Relaxed structures: Co5Pt2Ni

The amount of Cu in Co5Pt2Ni was varied, by putting it in place of one Co atom (site 3 of 5) in cells of 32 and 8 atoms. In each cell the atoms and the lattice relaxed.

Co5Pt2Ni (R3m), spin-polarized, relaxed in PBEsol:
{"group": "R3m", "cell": {"a": 2.586, "c": 49.442}, "sites": [["Co", "3a", 0, 0, 0.0036], ["Co", "3a", 0, 0, 0.1215], ["Co", "3a", 0, 0, 0.3762], ["Co", "3a", 0, 0, 0.4937], ["Co", "3a", 0, 0, 0.7487], ["Ni", "3a", 0, 0, 0.6315], ["Pt", "3a", 0, 0, 0.2543], ["Pt", "3a", 0, 0, 0.8705]]}

Cu substituting for Co (site 3 of 5) in Co5Pt2Ni (R3m), 5% Cu, spin-polarized, relaxed in r2SCAN (doubtful: the k-mesh, or the interpolation on it, may be too coarse):
{"group": "R3m", "cell": {"a": 5.219, "c": 49.967}, "sites": [["Co", "3a", 0, 0, 0.006], ["Co", "3a", 0, 0, 0.1239], ["Co", "3a", 0, 0, 0.4969], ["Co", "3a", 0, 0, 0.7512], ["Co", "9b", 0.0001, 0.5001, 0.7515], ["Co", "9b", 0.0003, 0.5002, 0.3785], ["Co", "9b", 0.1667, 0.3334, 0.8303], ["Co", "9b", 0.1668, 0.3336, 0.4575], ["Co", "9b", 0.1725, 0.345, 0.3389], ["Cu", "3a", 0, 0, 0.3782], ["Ni", "3a", 0, 0, 0.8687], ["Ni", "9b", 0.0008, 0.5004, 0.8688], ["Pt", "3a", 0, 0, 0.2454], ["Pt", "3a", 0, 0, 0.6289], ["Pt", "9b", 0.1667, 0.3334, 0.9628], ["Pt", "9b", 0.1668, 0.3335, 0.5786]]}

Cu substituting for Co (site 3 of 5) in Co5Pt2Ni (R3m), 5% Cu, spin-polarized, relaxed in PBEsol (doubtful: the k-mesh, or the interpolation on it, may be too coarse):
{"group": "R3m", "cell": {"a": 5.182, "c": 49.358}, "sites": [["Co", "3a", 0, 0, 0.2489], ["Co", "3a", 0, 0, 0.5036], ["Co", "3a", 0, 0, 0.8762], ["Co", "3a", 0, 0, 0.9937], ["Co", "9b", 0.0008, 0.5004, 0.6215], ["Co", "9b", 0.0012, 0.5006, 0.8761], ["Co", "9b", 0.0094, 0.5047, 0.9941], ["Co", "9b", 0.167, 0.334, 0.8368], ["Co", "9b", 0.1674, 0.3349, 0.5817], ["Cu", "3a", 0, 0, 0.6217], ["Ni", "3a", 0, 0, 0.1313], ["Ni", "9b", 0.0001, 0.5001, 0.1313], ["Pt", "3a", 0, 0, 0.3708], ["Pt", "3a", 0, 0, 0.7543], ["Pt", "9b", 0.0001, 0.5, 0.7543], ["Pt", "9b", 0.0001, 0.5, 0.3706]]}

Cu substituting for Co (site 3 of 5) in Co5Pt2Ni (R3m), 20% Cu, spin-polarized, relaxed in r2SCAN:
8
Lattice="-2.606 0 0 1.303 -2.2568 0 1.303 0.7523 16.8297" pbc="T T T"
Ni -1.303 -0.752 1.775
Pt 0 -1.505 3.952
Pt 0 0 6.505
Co 1.303 -0.752 8.652
Cu 0 -1.505 10.705
Co 0 0 12.76
Co 1.303 -0.752 14.699
Co 0 -1.505 16.684

Cu substituting for Co (site 3 of 5) in Co5Pt2Ni (R3m), 20% Cu, spin-polarized, relaxed in PBEsol:
8
Lattice="-2.5921 0 0 1.2961 -2.2449 0 1.2961 0.7483 16.5659" pbc="T T T"
Ni -1.296 -0.748 1.754
Pt 0 -1.497 3.917
Pt 0 0 6.406
Co 1.296 -0.748 8.519
Cu 0 -1.497 10.528
Co 0 0 12.558
Co 1.296 -0.748 14.457
Co 0 -1.497 16.407
